ZrNiSi (Imm2)

The starting structure is a calculated one from the Alexandria database (agm002022755).

Our DFT code relaxed the cell in r2SCAN, with our DFT code's soft PAW datasets, plane waves to 500 eV, Gaussian smearing of 0.1 eV. That geometry also served for the hybrid HSE06 (our DFT code). A copy was also relaxed with PBEsol (our DFT code) and the machine-learned potential PET-OMat-S.

Computing times, on virtual CPUs of a shared AMD EPYC server
Method | k-points | One run
r2SCAN (our DFT code) | 10×10×10 | 98 s on 1 CPU
r2SCAN (VASP) | 10×10×10 | not given
PBEsol (our DFT code) | 10×10×10 | 60 s on 1 CPU
MS1 (VASP) | 10×10×10 | not given
r2SCAN (our DFT code, second run) | 10×10×10 | 51 s on 1 CPU
HSE06 (our DFT code) | 10×10×10 | 3.2 min on 8 CPUs
PET-OMat-S | n/a | under 1 s on 1 CPU
One run is the wall time to compute the 6-atom cell from scratch, at fixed geometry with those k-points, plus any analysis of its bands, orbitals and charges, which differs between methods.

The properties listed below are for a state with no moment on Ni. HSE06 tends to make a metal's bands too wide and its moments too large, so a GGA is often nearer to measurement. The density of states is a broadened average over interpolated bands, and can be 20% or more from the value at the Fermi level itself.

Property | Method and value
Formation energy (eV/atom) | r2SCAN gives −0.894, PBEsol gives −0.940, PET-OMat-S gives −0.883
Volume per atom (Å³) | r2SCAN gives 14.99, PBEsol gives 14.70, PET-OMat-S gives 15.12
Bulk modulus (GPa) | PBEsol gives 169, PET-OMat-S gives 153
Density of states at E_F (states/eV per atom) | r2SCAN gives 0.62, HSE06 gives 0.49, PBEsol gives 0.66
Shear modulus (GPa) | PBEsol gives 99, PET-OMat-S gives 97
Debye temperature from elasticity (K) | PBEsol gives 518, PET-OMat-S gives 515
Highest phonon at Γ (cm⁻¹) | PBEsol gives 404, PET-OMat-S gives 396

It has no band gap in r2SCAN, and the states at the Fermi level are mainly Zr d and Ni d. It has none in HSE06 either.

A sample of this composition has been made, with a cell that fits Pnma (quoted by Singh et al., 2018).

At 0 K, PBEsol finds no imaginary vibration at the zone centre.

{"space_group": "Imm2 (No. 44)", "abc_angstrom": [3.934, 6.656, 6.871], "angles": [90, 90, 90], "sites": [["Si", "4d", 0, 0.2748, 0.3052], ["Ni", "4d", 0, 0.2003, 0.6356], ["Zr", "2a", 0, 0, 0.9983], ["Zr", "2b", 0.5, 0, 0.4332]]}